Bi2OSeTe (R3m)

The starting structure is that of Sb2SeTe2 (R-3m), with half of the Te replaced by O and Sb replaced by Bi in one ordered arrangement.

PBE+D3(BJ): plane-wave DFT (VASP), gave the structure
r2SCAN+rVV10: meta-GGA DFT (VASP), at the PBE+D3(BJ) geometry

Computing times, on virtual CPUs of a shared server
Method | k-points | One run
PBE+D3(BJ) (VASP) | 7×7×7 | 74 s on 1 CPU
r2SCAN+rVV10 (VASP) | 7×7×7 | 5.5 min on 1 CPU
One run is the wall time to compute the 5-atom cell from scratch, at fixed geometry with those k-points, plus any analysis of its bands, orbitals and charges, which differs between methods.

Spin-orbit coupling is left out of the properties listed below, though the crystal holds Bi and Te. In PBE+D3(BJ), the conduction edge lies off the points of symmetry and was only roughly located, which at times puts the electron mass 10% or more off.

The crystal is trigonal (R3m). Its primitive cell in POSCAR format:
Bi2OSeTe
1.0
4.0253 0 0
-2.0127 -3.486 0
0 2.324 -8.8482
O Se Te Bi
1 1 1 2
Direct
0.7291 0.4582 0.1873
0.4907 0.9814 0.4721
0.3019 0.6039 0.9058
0.8967 0.7934 0.6901
0.0816 0.1632 0.2447

Band gap (eV): PBE+D3(BJ) gives 0.73, r2SCAN+rVV10 gives 0.89
Formation energy (eV/atom): PBE+D3(BJ) gives −0.512
Volume per atom (Å³): PBE+D3(BJ) gives 24.83
Harmonic-mean electron mass (m_e): PBE+D3(BJ) gives 0.207

In PBE+D3(BJ) the gap is indirect; the valence edge is mainly Te p, O p and Se p; the conduction edge is mainly Bi p.